Relaxed structures: TiTaAlC

Biaxial strain was applied to TiTaAlC in the (0001) plane. Positive strain is tensile. The atoms and the rest of the lattice relaxed, so that the only stress is the imposed one.

TiTaAlC (P-3m1), -3% biaxial strain in the (0001) plane, relaxed in PBEsol (GPAW):
{"group": "P-3m1", "cell": {"a": 2.966, "c": 14.005}, "sites": [["Al", "2d", "1/3", "2/3", 0.2454], ["C", "1a", 0, 0, 0], ["C", "1b", 0, 0, 0.5], ["Ta", "2d", "1/3", "2/3", 0.5917], ["Ti", "2d", "1/3", "2/3", 0.917]]}

TiTaAlC (P-3m1), -1.5% biaxial strain in the (0001) plane, relaxed in PBEsol (GPAW):
{"group": "P-3m1", "cell": {"a": 3.012, "c": 13.881}, "sites": [["Al", "2d", "1/3", "2/3", 0.2456], ["C", "1a", 0, 0, 0], ["C", "1b", 0, 0, 0.5], ["Ta", "2d", "1/3", "2/3", 0.5911], ["Ti", "2d", "1/3", "2/3", 0.9172]]}

TiTaAlC (P-3m1), +1.5% biaxial strain in the (0001) plane, relaxed in PBEsol (GPAW):
{"group": "P-3m1", "cell": {"a": 3.104, "c": 13.636}, "sites": [["Al", "2d", "1/3", "2/3", 0.2457], ["C", "1a", 0, 0, 0], ["C", "1b", 0, 0, 0.5], ["Ta", "2d", "1/3", "2/3", 0.59], ["Ti", "2d", "1/3", "2/3", 0.9175]]}

TiTaAlC (P-3m1), +3% biaxial strain in the (0001) plane, relaxed in PBEsol (GPAW):
{"group": "P-3m1", "cell": {"a": 3.15, "c": 13.51}, "sites": [["Al", "2d", "1/3", "2/3", 0.2459], ["C", "1a", 0, 0, 0], ["C", "1b", 0, 0, 0.5], ["Ta", "2d", "1/3", "2/3", 0.5895], ["Ti", "2d", "1/3", "2/3", 0.9176]]}

TiTaAlC (P-3m1), +3% biaxial strain in the (0001) plane, other dimensions held, relaxed in PBEsol (GPAW):
{"group": "P-3m1", "cell": {"a": 3.15, "c": 13.758}, "sites": [["Al", "2d", "1/3", "2/3", 0.2467], ["C", "1a", 0, 0, 0], ["C", "1b", 0, 0, 0.5], ["Ta", "2d", "1/3", "2/3", 0.5887], ["Ti", "2d", "1/3", "2/3", 0.9184]]}
